Relaxed structures: Fe2Co

The outermost plane of Fe on both faces of a (001) film of Fe2Co was replaced by Mo or Ru. The film has 6 atoms in its cell. They relaxed, at the in-plane lattice that an earlier step gave it.

A (001) film of Fe2Co, about 12 Å thick ({110} on the underlying cubic axes), spin-polarized, relaxed in PBE (VASP):
6
Lattice="2.4651 0.0007 0 -0.8379 2.3183 0 0 0 23.0209" pbc="T T F"
Fe 0 0 6.531
Co 0.814 1.16 8.491
Fe 0 0 10.499
Fe 0.814 1.16 12.522
Co 0 0 14.53
Fe 0.814 1.16 16.49

A (001) film of Fe2Co, about 12 Å thick ({110} on the underlying cubic axes), with Mo for the outermost Fe, spin-polarized, relaxed in PBE (VASP):
6
Lattice="2.4651 0.0007 0 -0.8379 2.3183 0 0 0 22.957" pbc="T T F"
Mo 0 0 6.255
Co 0.814 1.16 8.475
Fe 0 0 10.467
Fe 0.814 1.16 12.49
Co 0 0 14.482
Mo 0.814 1.16 16.702

A (001) film of Fe2Co, about 12 Å thick ({110} on the underlying cubic axes), with Ru for the outermost Fe, spin-polarized, relaxed in PBE (VASP):
6
Lattice="2.4651 0.0007 0 -0.8379 2.3183 0 0 0 22.957" pbc="T T F"
Ru 0 0 6.321
Co 0.814 1.16 8.473
Fe 0 0 10.465
Fe 0.814 1.16 12.492
Co 0 0 14.484
Ru 0.814 1.16 16.636
